Relaxed structures: RbMgF3

One point defect at a time was put into RbMgF3: F vacancy (site 2 of 2); Rb vacancy (site 1 of 2). The perfect cell has 30 atoms. Its lattice was held, and the atoms relaxed.

RbMgF3 (P63/mmc), relaxed in PBEsol (Quantum ESPRESSO):
{"group": "P6_3/mmc", "cell": {"a": 5.828, "c": 14.221}, "sites": [["F", "6h", 0.0391, 0.5195, 0.75], ["F", "12k", 0.1658, 0.3316, 0.5798], ["Mg", "2a", 0, 0, 0], ["Mg", "4f", "1/3", "2/3", 0.6527], ["Rb", "2b", 0, 0, 0.25], ["Rb", "4f", "1/3", "2/3", 0.0982]]}

A neutral F vacancy (site 2 of 2) in RbMgF3 (P63/mmc), 30-atom cell, spin-polarized, relaxed in PBEsol (Quantum ESPRESSO):
29
Lattice="5.8278 0 0 -2.9139 5.047 0 0 0 14.2212" pbc="T T T"
Mg 2.912 5.046 0.006
F 1.448 0.836 1.138
F 4.378 0.835 1.136
F 2.912 3.374 1.136
Rb 0.001 3.366 1.392
Mg 2.915 1.683 2.163
Rb 0.006 0.004 3.535
F 2.922 0.202 3.546
F 1.636 2.429 3.546
F 4.208 2.43 3.537
Mg 2.932 1.693 4.925
Rb 0.001 3.365 5.664
F 4.397 0.839 5.958
F 1.474 0.851 5.955
F 2.925 3.389 5.958
Mg 0.049 0.028 7.069
F -0.012 1.659 8.25
F -1.484 4.207 8.25
Rb 2.903 1.676 8.509
Mg -0.041 3.341 9.308
Rb 0.003 0.002 10.703
F -1.305 2.611 10.693
F 1.271 2.612 10.687
F -0.016 4.841 10.687
Mg -0.005 3.362 12.069
Rb 2.909 1.679 12.835
F -0.004 1.674 13.105
F -1.466 4.207 13.105
F 1.462 4.209 13.098

A neutral Rb vacancy (site 1 of 2) in RbMgF3 (P63/mmc), 30-atom cell, spin-polarized, relaxed in PBEsol (Quantum ESPRESSO):
{"group": "Amm2", "cell": {"a": 14.221, "b": 5.828, "c": 10.094}, "sites": [["F", "2a", 0, 0, 0.5231], ["F", "2b", 0.5, 0, 0.4799], ["F", "4c", 0.1735, 0, 0.8309], ["F", "4c", 0.3302, 0, 0.1652], ["F", "4d", 0, 0.2154, 0.7384], ["F", "4e", 0.5, 0.2198, 0.2601], ["F", "8f", 0.1735, 0.2463, 0.5846], ["F", "8f", 0.3301, 0.248, 0.9173], ["Mg", "4c", 0.0996, 0, 0.6667], ["Mg", "4c", 0.2469, 0, 0], ["Mg", "4c", 0.4016, 0, 0.3333], ["Rb", "2b", 0.5, 0, 0.0002], ["Rb", "4c", 0.147, 0, 0.3333], ["Rb", "4c", 0.3472, 0, 0.6667]]}
